Relaxed structures: Bi4S3Se3

Sheets with different numbers of (001) layers were taken from layered Bi4S3Se3, stacked as in the bulk. Indices refer to the conventional cell of the ordered crystal (Pm). Each sheet stands free in vacuum, and its atoms and in-plane lattice relaxed.

A sheet of Bi4S3Se3 (Pm), 1 layer, relaxed in rVV10:
20
Lattice="4.1118 0 0 0 11.3619 0 0 0 23.9132" pbc="T T F"
Se 0 2.299 6.329
Bi 2.056 0.564 7.253
S 2.056 5.26 7.55
Se 0 9.746 8.411
Bi 0 3.992 8.756
Bi 2.056 7.634 9.391
Se 2.056 1.571 9.791
S 0 6.276 10.621
Bi 0 10.884 10.995
S 2.056 9.114 11.689
Se 0 3.416 12.292
Bi 2.056 5.3 13.116
S 2.056 0.508 13.492
S 0 7.169 14.367
Bi 0 1.88 14.712
Bi 2.056 9.505 15.276
Se 2.056 4.036 15.655
Se 0 10.819 16.683
Bi 0 6.209 16.768
S 2.056 7.828 17.545

A sheet of Bi4S3Se3 (Pm), 2 layers, relaxed in rVV10:
40
Lattice="4.1207 0 0 0 11.4185 0 0 0 35.6013" pbc="T T F"
Se 0 2.353 6.305
Bi 2.06 0.612 7.217
S 2.06 5.32 7.52
Se 0 9.851 8.372
Bi 0 4.057 8.726
Bi 2.06 7.707 9.341
Se 2.06 1.615 9.757
S 0 6.361 10.559
Bi 0 10.999 10.945
S 2.06 9.214 11.633
Se 0 3.435 12.254
Bi 2.06 5.301 13.041
S 2.06 0.548 13.461
S 0 7.156 14.364
Bi 0 1.868 14.707
Bi 2.06 9.33 15.019
Se 2.06 4.127 15.577
Se 0 10.73 16.414
Bi 0 6.141 16.816
S 2.06 7.906 17.407
Se 0 2.364 18.197
Bi 2.06 0.489 18.938
S 2.06 5.168 19.436
Se 0 9.858 20.161
Bi 0 3.874 20.706
Bi 2.06 7.676 21.035
Se 2.06 1.551 21.517
S 0 6.374 22.317
Bi 0 10.916 22.747
S 2.06 9.155 23.39
Se 0 3.52 24.054
Bi 2.06 5.418 24.853
S 2.06 0.575 25.244
S 0 7.272 26.094
Bi 0 1.935 26.455
Bi 2.06 9.614 27.011
Se 2.06 4.138 27.379
Se 0 10.927 28.416
Bi 0 6.303 28.493
S 2.06 7.926 29.266
